In6AsS4 (Cmcm)

In6AsS4 was built from Sc6AsS4 (Cmcm) by replacing Sc by In.

Method
Structure relaxed by PBEsol in a DFT program. Relaxed separately: the machine-learned potential SevenNet-l3i5 and r2SCAN.

Computing times, on virtual CPUs of a shared AMD EPYC server
Method | k-points | One run
PBEsol | 9×9×2 | 1.7 min on 2 CPUs
r2SCAN | 9×9×2 | 52 s on 4 CPUs
HSE06 | 9×9×2 | 87 s on 16 CPUs
SevenNet-l3i5 | n/a | under 1 s on 1 CPU
One run is the wall time to compute the 22-atom cell from scratch, at fixed geometry with those k-points, plus any analysis of its bands, orbitals and charges, which differs between methods.

The cell's proportions changed by 30% as it relaxed. PBEsol: This metal's phonons change too much with the k-mesh or smearing to give. The formation energy's elemental references include the S8 molecule. The density of states is a broadened average over interpolated bands, and can be 20% or more from the value at the Fermi level itself.

Structure
data_In6AsS4
_symmetry_space_group_name_H-M 'Cmcm'
_symmetry_Int_Tables_number 63
_cell_length_a 4.043
_cell_length_b 15.12
_cell_length_c 17.843
_cell_angle_alpha 90
_cell_angle_beta 90
_cell_angle_gamma 90
loop_
_atom_site_label
_atom_site_fract_x
_atom_site_fract_y
_atom_site_fract_z
S1 0 0.0888 0.6363
S2 0 0.6067 0.0602
In1 0 0 0
In2 0 0.199 0.75
In3 0 0.2401 0.0836
In4 0 0.5125 0.1737
As1 0 0.1946 0.25

Stability
At 0 K, PBEsol finds a vibration that is very soft or unstable.

Properties
Formation energy (eV/atom): PBEsol gives −0.320, SevenNet-l3i5 gives −0.355, r2SCAN gives −0.459
Volume per atom (Å³): PBEsol gives 24.79, SevenNet-l3i5 gives 26.88, r2SCAN gives 27.08
Bulk modulus (GPa): SevenNet-l3i5 gives 21
Density of states within 0.4 eV of E_F (states/eV per atom): PBEsol gives 0.24, r2SCAN gives 0.22

It has no band gap in PBEsol, and the states at the Fermi level are mainly In s and S p. It has none in HSE06 either.